Trigonal MgMn2Zn4O7 from first principles

MgMn2Zn4O7 was built from MgCd2Zn4O7 (R3m; itself made from ZnO by substitution) by replacing Cd by Mn.

The DFT code relaxed the cell in r2SCAN, with the DFT code's soft PAW datasets, plane waves to 500 eV, Gaussian smearing of 0.1 eV. A copy was also relaxed with PBEsol and the machine-learned potential MACE-MPA-0.

Computing times, on virtual CPUs of a shared AMD EPYC server
Method | k-points | One run
r2SCAN | 12×12×12 | 3.1 min on 8 CPUs
PBEsol | 12×12×12 | 2.3 min on 4 CPUs
r2SCAN (second run) | 12×12×12 | 2 min on 4 CPUs
HSE03 | 7×7×7 | 60 s on 16 CPUs
HSE06 | 7×7×7 | 60 s on 16 CPUs
MACE-MPA-0 | n/a | under 1 s on 1 CPU
PBEsol+DMFT (w2dynamics) | 12×12×12 | not given
One run is the wall time to compute the 14-atom cell from scratch, at fixed geometry with those k-points, plus any analysis of its bands, orbitals and charges, which differs between methods. DMFT's k-points and times are for primitive cells, which can have fewer atoms, and one run covers its bands and all the iterations of its loop.

r2SCAN often misses the gap of magnetic compounds like this one. The formation energy's elemental references include antiferromagnetic fcc Mn. Bulk MgMn2Zn4O7 was computed with parallel spins. At its relaxed geometry under PBEsol, the lower of two antiparallel starts ends about 255 meV per magnetic atom lower, so the moment, gap and stability given are not the ground state's.

data_MgMn2Zn4O7
_symmetry_space_group_name_H-M 'R3m'
_symmetry_Int_Tables_number 160
_cell_length_a 3.255
_cell_length_b 3.255
_cell_length_c 55.988
_cell_angle_alpha 90
_cell_angle_beta 90
_cell_angle_gamma 120
loop_
_atom_site_label
_atom_site_fract_x
_atom_site_fract_y
_atom_site_fract_z
O1 0 0 0.6784
O2 0 0 0.3913
O3 0 0 0.1083
O4 0 0 0.8215
O5 0 0 0.5348
O6 0 0 0.2516
O7 0 0 0.9648
Mg1 0 0 0.7135
Zn1 0 0 0.9999
Zn2 0 0 0.1434
Zn3 0 0 0.8566
Zn4 0 0 0.2868
Mn1 0 0 0.4278
Mn2 0 0 0.5713

At 0 K, MACE-MPA-0 finds no imaginary vibration in a supercell of 56 atoms.

Property | Method and value
Formation energy (eV/atom) | r2SCAN gives −1.845, PBEsol gives −1.540
Spin moment per atom (μB) | r2SCAN gives 0.71, PBEsol gives 0.70
Volume per atom (Å³) | r2SCAN gives 12.24, PBEsol gives 12.14, MACE-MPA-0 gives 12.86
Bulk modulus (GPa) | MACE-MPA-0 gives 118

It has no band gap in r2SCAN, and the states at the Fermi level are mainly Mn d and O p. Dynamical mean-field theory (PBEsol+DMFT in w2dynamics; U = 6.8 eV and J = 0.76 eV on Mn d; a static U of 8 eV on O p) describes the paramagnet at 600 K. Such results depend on U and J, and a gap is typically 0.6 eV off. The paramagnet is an insulator, whose gap is set by a wide band with few states. It has a gap of about 2.0 eV and unscreened d moments of up to 4.8 μB.